Relaxed structures: TiTa2Nb3N6

Shear strain was applied to TiTa2Nb3N6 between [001] and [010]. The strain is the decrease of the right angle between them, in hundredths of a radian. Indices refer to the conventional cell of the ordered crystal (Cm). Only the atoms relaxed in the strained cells.

TiTa2Nb3N6 (Cm), +2.25% shear strain between [001] and [010], relaxed in PBEsol (VASP):
12
Lattice="0.0346 3.0728 0 -5.3184 -0.0598 0.0013 2.5975 -1.507 7.5917" pbc="T T T"
N -0.064 -0.006 0.121
Ti -4.433 1.474 1.195
Ta -1.811 -0.014 1.316
N -3.592 -0.046 2.388
N -0.866 1.534 2.541
Nb -2.775 1.497 3.742
Nb 0.136 0.019 3.795
N -1.764 -0.027 4.951
N 0.865 1.557 5.206
Ta 1.876 0.025 6.353
Nb -1.039 1.516 6.36
N -0.009 0.001 7.587

TiTa2Nb3N6 (Cm), +4.5% shear strain between [001] and [010], relaxed in PBEsol (VASP):
12
Lattice="0.0691 3.0728 0 -5.3184 -0.1197 0.0013 2.5802 -1.4775 7.5917" pbc="T T T"
N -0.065 -0.013 0.119
Ti -4.419 1.412 1.192
Ta -1.812 -0.028 1.318
N -3.593 -0.09 2.389
N -0.846 1.531 2.541
Nb -2.755 1.461 3.741
Nb 0.137 0.036 3.797
N -1.763 -0.051 4.953
N 0.883 1.575 5.205
Ta 1.874 0.046 6.352
Nb -1.021 1.497 6.36
N -0.009 0.002 7.59

TiTa2Nb3N6 (Cm), +6.75% shear strain between [001] and [010], relaxed in PBEsol (VASP):
12
Lattice="0.1037 3.0728 0 -5.3184 -0.1795 0.0013 2.5629 -1.4481 7.5917" pbc="T T T"
N -2.572 1.452 0.002
N -0.067 -0.023 0.115
Ti -4.407 1.347 1.188
Ta -1.813 -0.042 1.321
N -3.594 -0.132 2.391
N -0.826 1.528 2.54
Nb -2.733 1.427 3.741
Nb 0.139 0.053 3.798
N -1.761 -0.073 4.956
N 0.9 1.592 5.203
Ta 1.871 0.064 6.35
Nb -1.002 1.48 6.361
